Crystal record: W3TaS4Se4 (P3m1)

This crystal was modelled from W3MoS4Se4 (P3m1; itself made from WS2 by substitution) by replacing Mo by Ta.

GPAW relaxed the cell in PBE+D3(BJ), with GPAW's PBE PAW data sets, plane waves to 550 eV, Gaussian smearing of 0.1 eV, D3(BJ) dispersion.

Computing times, on virtual CPUs of a shared server
Method | k-points | One run
PBE+D3(BJ) (GPAW) | 12×12×1 | 78 s on 6 CPUs
r2SCAN+rVV10 (VASP) | 12×12×1 | not given
One run is the wall time to compute the 12-atom cell from scratch, at fixed geometry with those k-points, plus any analysis of its bands, orbitals and charges, which differs between methods.

The density of states is a broadened average over interpolated bands, and can be 20% or more from the value at the Fermi level itself. The orbitals' densities at the program's own Fermi level add up to more than the PBE+D3(BJ) density of states. Two such values in three are over 10% too low, and some by half. The formation energy's elemental references include the S8 molecule.

Property | PBE+D3(BJ)
Formation energy (eV/atom) | −0.804
Volume per atom (Å³) | 18.92
Density of states within 0.4 eV of E_F (states/eV per atom) | 0.19

It has no band gap in PBE+D3(BJ).

Trigonal, P3m1 (No. 156), with a = 3.251 Å, c = 24.811 Å
S 1a (0, 0, 0.3112), 1a (0, 0, 0.8060), 1b (1/3, 2/3, 0.5648), 1b (1/3, 2/3, 0.6890)
Se 1b (1/3, 2/3, 0.0579), 1a (0, 0, 0.4453), 1b (1/3, 2/3, 0.1946), 1a (0, 0, 0.9363)
Ta 1b (1/3, 2/3, 0.3743)
W 1a (0, 0, 0.1262), 1a (0, 0, 0.6270), 1b (1/3, 2/3, 0.8675)